Relaxed structures: Ti2HgBr4

One point defect at a time was put into Ti2HgBr4: Ti vacancy; Hg-on-Ti antisite; Br vacancy (site 2 of 2). The perfect cell has 28 atoms. Its lattice was held, and the atoms relaxed.

Ti2HgBr4 (C2/m), relaxed in PBEsol:
{"group": "C2/m", "cell": {"a": 19.134, "b": 3.346, "c": 6.098, "beta": 91.13}, "sites": [["Br", "4i", 0.1518, 0, 0.4099], ["Br", "4i", 0.1756, 0.5, 0.9123], ["Hg", "2a", 0, 0, 0], ["Ti", "4i", 0.2482, 0.5, 0.3088]]}

A neutral Ti vacancy in Ti2HgBr4 (C2/m), 28-atom cell, spin-polarized, relaxed in PBEsol:
27
Lattice="-0.52 -6.6925 6.0756 0.52 -6.6925 -6.0756 9.5143 1.6731 1.0037" pbc="T T T"
Hg 0.519 -6.689 -5.869
Br 6.724 -5.019 -2.884
Br 3.071 -10.08 -2.224
Br 3.46 -6.694 -2.223
Br 3.07 -3.308 -2.223
Ti 4.873 -8.593 -1.283
Ti 4.872 -4.795 -1.282
Ti 4.883 -1.651 -1.326
Hg 0.077 -6.715 -0.222
Hg 0.049 -10.09 0.02
Br 6.302 -0.001 0.019
Br 6.155 -6.694 0.086
Hg 0.006 -3.246 0.05
Br 6.287 -10.087 0.167
Br 6.286 -3.3 0.167
Br 3.351 -11.682 0.861
Br 3.242 -8.356 0.865
Br 3.24 -5.032 0.865
Br 3.351 -1.705 0.862
Ti 4.603 -9.966 2.353
Ti 4.6 -6.694 2.356
Ti 4.603 -3.423 2.351
Br 6.382 -8.344 3.165
Br 6.384 -5.044 3.162
Br 6.205 -1.676 3.19
Br 2.581 -6.694 3.912
Ti 4.364 -5.043 4.748

A neutral Hg-on-Ti antisite in Ti2HgBr4 (C2/m), 28-atom cell, spin-polarized, relaxed in PBEsol:
28
Lattice="-0.52 -6.6925 6.0756 0.52 -6.6925 -6.0756 9.5143 1.6731 1.0037" pbc="T T T"
Hg 4.877 -6.696 -3.584
Br 7.101 -4.822 -2.772
Br 3.146 -3.356 -2.292
Br 2.713 -6.691 -1.684
Ti 4.887 -8.414 -1.395
Ti 4.887 -4.971 -1.396
Ti 4.898 -1.667 -1.396
Hg 0.008 -9.998 -0.097
Br 6.219 -6.692 0.048
Br 6.232 -0.001 0.049
Br 6.244 -10.038 0.106
Br 6.246 -3.348 0.105
Br 3.247 -11.595 0.704
Br 3.249 -1.791 0.699
Br 3.357 -8.39 0.892
Br 3.359 -4.995 0.894
Hg 9.486 -1.698 0.997
Hg 9.411 -5.012 1.253
Ti 4.664 -6.693 2.346
Ti 4.72 -9.978 2.361
Ti 4.72 -3.404 2.363
Br 6.442 -8.309 3.175
Br 6.432 -5.075 3.187
Br 6.585 -1.871 3.308
Br 2.606 -6.694 3.826
Br 2.624 -3.335 3.784
Ti 4.371 -5.025 4.683
Hg 8.943 -5.041 7.042

A neutral Br vacancy (site 2 of 2) in Ti2HgBr4 (C2/m), 28-atom cell, spin-polarized, relaxed in PBEsol:
27
Lattice="-0.52 -6.6925 6.0756 0.52 -6.6925 -6.0756 9.5143 1.6731 1.0037" pbc="T T T"
Hg 0.528 -6.705 -6.01
Ti 5.152 -6.69 -3.678
Br 6.924 -5.014 -2.858
Br 3.086 -10.042 -2.203
Br 3.069 -6.69 -2.22
Br 3.085 -3.339 -2.202
Ti 4.838 -8.364 -1.411
Ti 4.838 -5.017 -1.411
Ti 4.881 -1.674 -1.373
Hg 0.021 -10.047 -0.016
Hg 0.004 -6.71 -0.025
Br 6.238 -9.93 0.11
Br 6.239 -3.45 0.11
Hg 0.021 -3.357 0.05
Br 6.238 0.002 0.126
Br 3.317 -11.698 0.877
Br 3.341 -8.332 0.861
Br 3.343 -5.05 0.862
Br 3.319 -1.682 0.878
Ti 4.631 -10.025 2.387
Ti 4.593 -6.691 2.439
Ti 4.632 -3.355 2.386
Br 6.406 -8.34 3.154
Br 6.406 -5.041 3.155
Br 6.404 -1.674 3.217
Br 2.563 -6.69 3.925
Ti 4.361 -5.013 4.703
